Relaxed structures: Y6SiAs2Se3

One point defect at a time was put into Y6SiAs2Se3: As vacancy; Se-on-As antisite; Se vacancy (site 2 of 2). The perfect cell has 36 atoms. Its lattice was held, and the atoms relaxed.

Y6SiAs2Se3 (C2/m), relaxed in r2SCAN:
{"group": "C2/m", "cell": {"a": 17.93, "b": 4.099, "c": 8.242, "beta": 103.51}, "sites": [["As", "4i", 0.1672, 0.5, 0.3345], ["Se", "2c", 0, 0, 0.5], ["Se", "4i", 0.1681, 0.5, 0.8324], ["Si", "2a", 0, 0, 0], ["Y", "4i", 0.0018, 0.5, 0.2385], ["Y", "4i", 0.1615, 0, 0.0875], ["Y", "4i", 0.1691, 0, 0.5764]]}

Y6SiAs2Se3 (C2/m), relaxed in PBEsol:
{"group": "C2/m", "cell": {"a": 17.685, "b": 4.048, "c": 8.13, "beta": 103.39}, "sites": [["As", "4i", 0.167, 0.5, 0.3341], ["Se", "2c", 0, 0, 0.5], ["Se", "4i", 0.168, 0.5, 0.8327], ["Si", "2a", 0, 0, 0], ["Y", "4i", 0.0014, 0.5, 0.2407], ["Y", "4i", 0.1625, 0, 0.0869], ["Y", "4i", 0.1688, 0, 0.5775]]}

A neutral As vacancy in Y6SiAs2Se3 (C2/m), 36-atom cell, relaxed in r2SCAN:
35
Lattice="-1.9245 4.0988 8.0139 -7.0403 2.0494 -8.0126 -8.9648 -6.1482 0.0013" pbc="T T T"
Se -10.377 0 -6.67
As -13.641 -2.06 -5.323
Y -10.872 -2.014 -4.675
Se -8.012 -2.06 -4.002
Se -7.986 2.053 -4.002
Y -14.076 -0.007 -3.402
Y -5.16 2.049 -3.404
As -11.319 -0.026 -2.683
Y -8.512 -4.099 -1.904
Y -8.536 -0.004 -1.91
Y -8.544 4.107 -1.903
Se -14.583 -2.06 -1.346
Se -5.618 0.011 -1.346
Y -11.697 -2.016 -0.66
Y -11.693 2.045 -0.709
Y -2.743 -0.035 -0.645
Si -8.976 -6.139 -0.009
Si -8.972 -2.058 -0.011
Si -8.964 2.049 0
Y -6.237 -2.048 0.705
Y -15.204 -0.002 0.709
Y -6.238 2.049 0.707
Se -12.293 -0.012 1.343
Se -3.345 2.062 1.345
Y -9.39 -4.096 1.909
Y -9.392 0.002 1.911
Y -9.387 4.095 1.916
As -6.609 -0.001 2.682
As -6.602 4.109 2.692
Y -12.804 -2.084 3.358
Y -3.843 0.004 3.405
Se -9.936 -2.039 4.012
Y -7.045 2.054 4.618
As -4.281 2.074 5.34
Se -7.567 -0.003 6.667

A neutral As vacancy in Y6SiAs2Se3 (C2/m), 36-atom cell, relaxed in PBEsol:
35
Lattice="-1.8903 4.0477 7.9075 -6.952 2.0238 -7.9152 -8.8423 -6.0715 -0.0077" pbc="T T T"
Se -10.238 0.001 -6.596
As -13.462 -2.035 -5.271
Y -10.72 -1.989 -4.636
Se -7.907 -2.033 -3.957
Se -7.878 2.027 -3.956
Y -13.894 -0.008 -3.362
Y -5.1 2.023 -3.356
As -11.163 -0.025 -2.657
Y -8.391 -4.048 -1.904
Y -8.409 -0.005 -1.911
Y -8.419 4.056 -1.903
Se -14.39 -2.034 -1.341
Se -5.547 0.009 -1.332
Y -11.553 -1.995 -0.663
Y -11.557 2.02 -0.706
Y -2.724 -0.031 -0.636
Si -8.853 -6.062 -0.016
Si -8.848 -2.031 -0.018
Si -8.843 2.024 -0.008
Y -6.13 -2.021 0.684
Y -14.974 -0.003 0.679
Y -6.132 2.022 0.684
Se -12.121 -0.015 1.306
Se -3.295 2.038 1.326
Y -9.271 -4.044 1.893
Y -9.273 0.004 1.897
Y -9.269 4.042 1.901
As -6.519 -0.001 2.638
As -6.512 4.057 2.646
Y -12.619 -2.057 3.295
Y -3.779 0.004 3.348
Se -9.794 -2.015 3.95
Y -6.952 2.029 4.56
As -4.214 2.048 5.269
Se -7.465 -0.003 6.573

A neutral Se-on-As antisite in Y6SiAs2Se3 (C2/m), 36-atom cell, relaxed in r2SCAN:
36
Lattice="-1.9245 4.0988 8.0139 -7.0403 2.0494 -8.0126 -8.9648 -6.1482 0.0013" pbc="T T T"
Se -10.377 0.002 -6.672
As -13.647 -2.053 -5.327
Y -10.884 -1.998 -4.658
Se -8.016 -2.058 -3.998
Se -8.012 2.049 -4.008
Y -14.083 0 -3.395
Y -5.18 2.05 -3.421
Se -11.324 -4.099 -2.684
As -11.32 -0.007 -2.677
Y -8.496 -4.101 -1.879
Y -8.537 0 -1.906
Y -8.539 4.1 -1.906
Se -14.58 -2.057 -1.346
Se -5.615 0.008 -1.349
Y -11.682 -2.006 -0.663
Y -2.719 -0.043 -0.664
Y -11.688 2.05 -0.701
Si -8.966 -6.146 0
Si -8.966 -2.052 0
Si -8.963 2.05 0.002
Y -6.238 -2.047 0.704
Y -15.203 -0.001 0.703
Y -6.242 2.047 0.701
Se -3.336 2.044 1.324
Se -12.303 0.003 1.363
Y -9.391 -4.098 1.912
Y -9.389 0.004 1.912
Y -9.39 4.094 1.912
As -6.612 0 2.681
As -6.607 4.102 2.685
Y -12.811 -2.101 3.357
Y -3.852 -0.001 3.396
Se -9.939 -2.041 4.013
Y -7.044 2.049 4.618
As -4.278 2.057 5.333
Se -7.544 0 6.675

A neutral Se-on-As antisite in Y6SiAs2Se3 (C2/m), 36-atom cell, relaxed in PBEsol:
36
Lattice="-1.8903 4.0477 7.9075 -6.952 2.0238 -7.9152 -8.8423 -6.0715 -0.0077" pbc="T T T"
Se -10.238 0.002 -6.597
As -13.47 -2.027 -5.275
Y -10.733 -1.98 -4.611
Se -7.908 -2.031 -3.955
Se -7.906 2.024 -3.964
Y -13.901 0 -3.355
Y -5.11 2.025 -3.368
Se -11.168 -4.047 -2.657
As -11.165 -0.006 -2.65
Y -8.378 -4.049 -1.885
Y -8.411 0 -1.908
Y -8.413 4.048 -1.908
Se -14.387 -2.03 -1.34
Se -5.544 0.006 -1.333
Y -11.543 -1.988 -0.666
Y -2.703 -0.035 -0.659
Y -11.55 2.024 -0.697
Si -8.843 -2.026 -0.009
Si -0.001 0.001 -0.001
Si -8.841 2.025 -0.007
Y -6.131 -2.021 0.682
Y -14.974 0 0.674
Y -6.136 2.021 0.681
Se -12.13 0.003 1.328
Se -3.286 2.019 1.304
Y -9.272 -4.047 1.895
Y -9.27 0.004 1.895
Y -9.272 4.043 1.896
As -6.522 -0.001 2.637
As -6.518 4.051 2.64
Y -12.626 -2.066 3.297
Y -3.787 -0.001 3.338
Se -9.797 -2.017 3.95
Y -6.951 2.023 4.56
As -4.211 2.03 5.262
Se -7.438 0 6.582

A neutral Se vacancy (site 2 of 2) in Y6SiAs2Se3 (C2/m), 36-atom cell, relaxed in r2SCAN:
35
Lattice="-1.9245 4.0988 8.0139 -7.0403 2.0494 -8.0126 -8.9648 -6.1482 0.0013" pbc="T T T"
Se -10.38 -0.006 -6.674
As -13.643 -2.053 -5.335
Y -10.872 -2.037 -4.624
Se -8.003 -2.048 -4.003
Se -8.002 2.049 -4.005
Y -14.089 0.001 -3.385
Y -5.106 2.046 -3.399
As -11.317 -4.086 -2.676
As -11.318 -0.014 -2.688
Y -8.532 -4.1 -1.917
Y -8.547 0.001 -1.907
Y -8.532 4.098 -1.911
Se -14.591 -2.049 -1.34
Se -5.629 0.002 -1.34
Y -11.708 -2.063 -0.702
Y -2.716 0 -0.688
Y -11.71 2.065 -0.72
Si -8.975 -2.045 0.008
Si -17.905 0.002 0.011
Si -8.979 2.042 0.007
Y -6.235 -2.056 0.699
Y -15.191 0 0.698
Y -6.239 2.058 0.704
Se -3.335 2.056 1.343
Y -9.396 -4.09 1.919
Y -9.4 -0.001 1.93
Y -9.394 4.09 1.914
As -6.632 -0.001 2.676
As -6.598 4.105 2.676
Y -12.799 -2.065 3.411
Y -3.858 0.001 3.376
Se -9.928 -2.048 4.008
Y -7.047 2.05 4.621
As -4.278 2.05 5.333
Se -7.55 -0.003 6.677

A neutral Se vacancy (site 2 of 2) in Y6SiAs2Se3 (C2/m), 36-atom cell, relaxed in PBEsol:
35
Lattice="-1.8903 4.0477 7.9075 -6.952 2.0238 -7.9152 -8.8423 -6.0715 -0.0077" pbc="T T T"
Se -10.241 -0.008 -6.6
As -13.465 -2.028 -5.281
Y -10.723 -2.009 -4.581
Se -7.898 -2.023 -3.961
Se -7.898 2.024 -3.961
Y -5.049 2.021 -3.35
Y -13.91 0.002 -3.345
As -11.161 -0.016 -2.663
As -11.163 -4.032 -2.646
Y -8.404 -4.049 -1.921
Y -8.417 0.001 -1.909
Y -8.405 4.048 -1.913
Se -14.396 -2.023 -1.334
Se -5.555 0.001 -1.326
Y -11.563 -2.036 -0.698
Y -2.7 0 -0.674
Y -11.565 2.038 -0.719
Si -8.851 -2.02 -0.002
Si -17.659 0.002 -0.007
Si -8.855 2.016 -0.003
Y -6.127 -2.032 0.677
Y -14.97 0.001 0.669
Y -6.131 2.033 0.683
Se -3.286 2.033 1.321
Y -9.278 -4.038 1.903
Y -9.277 -0.002 1.909
Y -9.276 4.039 1.898
As -6.545 -0.002 2.63
As -6.508 4.055 2.632
Y -3.796 0.001 3.316
Y -12.617 -2.041 3.351
Se -9.79 -2.022 3.945
Y -6.955 2.024 4.563
As -4.212 2.023 5.263
Se -7.442 -0.004 6.585
